Monoclinic CoTi2Si2 from first principles

The starting structure is a calculated one from the Alexandria database (agm002186616).

Method
Structure relaxed by r2SCAN in the program VASP. Also run on that structure: the hybrid HSE06 (VASP). Relaxed separately: PBEsol (VASP) and the machine-learned potential PET-OMat-S.

Computing times, on virtual CPUs of a shared Intel Xeon server
Method | k-points | One run
r2SCAN (VASP) | 9×9×4 | not given
r2SCAN (GPAW) | 9×9×4 | 6.8 min on 8 CPUs
PBEsol (VASP) | 9×9×4 | not given
TM (VASP) | 9×9×4 | not given
r2SCAN+rVV10 (VASP) | 9×9×4 | not given
HSE06 (VASP) | 8×8×4 | not given
PET-OMat-S | n/a | under 1 s on 1 CPU
One run is the wall time to compute the 10-atom cell from scratch, at fixed geometry with those k-points, plus any analysis of its bands, orbitals and charges, which differs between methods. HSE06 (VASP) takes its exact exchange from every second k-point along each axis.

The properties listed below are for a state with no moment on Co. HSE06 tends to make a metal's bands too wide and its moments too large, so a GGA is often nearer to measurement. The density of states is a broadened average over interpolated bands, and can be 20% or more from the value at the Fermi level itself.

Structure
data_CoTi2Si2
_symmetry_space_group_name_H-M 'C2/m'
_symmetry_Int_Tables_number 12
_cell_length_a 9.436
_cell_length_b 3.718
_cell_length_c 8.896
_cell_angle_alpha 90
_cell_angle_beta 118.31
_cell_angle_gamma 90
loop_
_atom_site_label
_atom_site_fract_x
_atom_site_fract_y
_atom_site_fract_z
Si1 0.6423 0 0.0774
Si2 0.5194 0 0.3769
Ti1 0.0012 0 0.173
Ti2 0.1847 0 0.5989
Co1 0.2801 0 0.1263

Properties
Formation energy (eV/atom): r2SCAN gives −0.764, PBEsol gives −0.847, PET-OMat-S gives −0.773
Volume per atom (Å³): r2SCAN gives 13.74, PBEsol gives 13.55, PET-OMat-S gives 13.94
Bulk modulus (GPa): PET-OMat-S gives 160
Density of states at E_F (states/eV per atom): r2SCAN gives 0.72, HSE06 gives 0.48, PBEsol gives 0.76

It has no band gap in r2SCAN, and the states at the Fermi level are mainly Ti d and Co d. It has none in HSE06 either.

Stability
At 0 K, PET-OMat-S finds no imaginary vibration in a supercell of 80 atoms.